Relaxed structures: Ag3In2Sn

In Ag3In2Sn, one In atom in 8 was replaced by Cd, Hg or Pb. All runs used one cell of 24 atoms, in which the atoms and the lattice relaxed.

Ag3In2Sn (P4/mmm), relaxed in r2SCAN (VASP):
{"group": "P4/mmm", "cell": {"a": 3.086, "c": 13.144}, "sites": [["Ag", "1d", 0.5, 0.5, 0.5], ["Ag", "2h", 0.5, 0.5, 0.1737], ["In", "2g", 0, 0, 0.3357], ["Sn", "1a", 0, 0, 0]]}

Ag3In2Sn (P4/mmm), relaxed in PBEsol (VASP):
{"group": "P4/mmm", "cell": {"a": 3.084, "c": 12.721}, "sites": [["Ag", "1d", 0.5, 0.5, 0.5], ["Ag", "2h", 0.5, 0.5, 0.1732], ["In", "2g", 0, 0, 0.3354], ["Sn", "1a", 0, 0, 0]]}

Cd substituting for In in Ag3In2Sn (P4/mmm), 1 in 8, relaxed in r2SCAN (VASP):
{"group": "I4mm", "cell": {"a": 6.208, "c": 25.834}, "sites": [["Ag", "8c", 0.2472, 0.2472, 0.5882], ["Ag", "8c", 0.249, 0.249, 0.749], ["Ag", "8c", 0.2493, 0.2493, 0.9128], ["Cd", "2a", 0, 0, 0.6686], ["In", "2a", 0, 0, 0.1672], ["In", "2a", 0, 0, 0.3321], ["In", "2a", 0, 0, 0.831], ["In", "4b", 0, 0.5, 0.168], ["In", "4b", 0, 0.5, 0.3315], ["Sn", "2a", 0, 0, 0.0006], ["Sn", "2a", 0, 0, 0.5008], ["Sn", "4b", 0, 0.5, 0.0004]]}

Cd substituting for In in Ag3In2Sn (P4/mmm), 1 in 8, relaxed in PBEsol (VASP):
{"group": "I4mm", "cell": {"a": 6.179, "c": 25.204}, "sites": [["Ag", "8c", 0.2469, 0.2469, 0.5879], ["Ag", "8c", 0.2484, 0.2484, 0.749], ["Ag", "8c", 0.2494, 0.2494, 0.9131], ["Cd", "2a", 0, 0, 0.6684], ["In", "2a", 0, 0, 0.1672], ["In", "2a", 0, 0, 0.3318], ["In", "2a", 0, 0, 0.8316], ["In", "4b", 0, 0.5, 0.1679], ["In", "4b", 0, 0.5, 0.3315], ["Sn", "2a", 0, 0, 0.0011], ["Sn", "2a", 0, 0, 0.5001], ["Sn", "4b", 0, 0.5, 0.0005]]}

Hg substituting for In in Ag3In2Sn (P4/mmm), 1 in 8, relaxed in r2SCAN (VASP):
{"group": "I4mm", "cell": {"a": 6.21, "c": 25.92}, "sites": [["Ag", "8c", 0.2479, 0.2479, 0.2501], ["Ag", "8c", 0.2487, 0.2487, 0.087], ["Ag", "8c", 0.2494, 0.2494, 0.913], ["Hg", "2a", 0, 0, 0.6681], ["In", "2a", 0, 0, 0.1676], ["In", "2a", 0, 0, 0.3333], ["In", "2a", 0, 0, 0.8305], ["In", "4b", 0, 0.5, 0.1679], ["In", "4b", 0, 0.5, 0.3319], ["Sn", "2a", 0, 0, 0.5012], ["Sn", "2a", 0, 0, 0.9991], ["Sn", "4b", 0, 0.5, 0.0001]]}

Hg substituting for In in Ag3In2Sn (P4/mmm), 1 in 8, relaxed in PBEsol (VASP):
{"group": "I4mm", "cell": {"a": 6.176, "c": 25.302}, "sites": [["Ag", "8c", 0.2491, 0.2491, 0.2499], ["Ag", "8c", 0.2495, 0.2495, 0.9133], ["Ag", "8c", 0.25, 0.25, 0.5869], ["Hg", "2a", 0, 0, 0.6681], ["In", "2a", 0, 0, 0.1675], ["In", "2a", 0, 0, 0.3327], ["In", "2a", 0, 0, 0.8313], ["In", "4b", 0, 0.5, 0.1678], ["In", "4b", 0, 0.5, 0.3319], ["Sn", "2a", 0, 0, 0], ["Sn", "2a", 0, 0, 0.5004], ["Sn", "4b", 0, 0.5, 0.0002]]}

Pb substituting for In in Ag3In2Sn (P4/mmm), 1 in 8, relaxed in r2SCAN (VASP):
{"group": "I4mm", "cell": {"a": 6.241, "c": 26.117}, "sites": [["Ag", "8c", 0.2423, 0.2423, 0.0844], ["Ag", "8c", 0.2435, 0.2435, 0.2526], ["Ag", "8c", 0.2492, 0.2492, 0.9129], ["In", "2a", 0, 0, 0.1684], ["In", "2a", 0, 0, 0.335], ["In", "2a", 0, 0, 0.8314], ["In", "4b", 0, 0.5, 0.1679], ["In", "4b", 0, 0.5, 0.3326], ["Pb", "2a", 0, 0, 0.6675], ["Sn", "2a", 0, 0, 0.5011], ["Sn", "2a", 0, 0, 0.9979], ["Sn", "4b", 0, 0.5, 0.499]]}

Pb substituting for In in Ag3In2Sn (P4/mmm), 1 in 8, relaxed in PBEsol (VASP):
{"group": "I4mm", "cell": {"a": 6.299, "c": 24.799}, "sites": [["Ag", "8c", 0.2407, 0.2407, 0.0849], ["Ag", "8c", 0.2412, 0.2412, 0.2522], ["Ag", "8c", 0.2487, 0.2487, 0.9129], ["In", "2a", 0, 0, 0.1685], ["In", "2a", 0, 0, 0.3356], ["In", "2a", 0, 0, 0.8297], ["In", "4b", 0, 0.5, 0.1682], ["In", "4b", 0, 0.5, 0.3323], ["Pb", "2a", 0, 0, 0.6684], ["Sn", "2a", 0, 0, 0.5022], ["Sn", "2a", 0, 0, 0.9973], ["Sn", "4b", 0, 0.5, 0.4988]]}
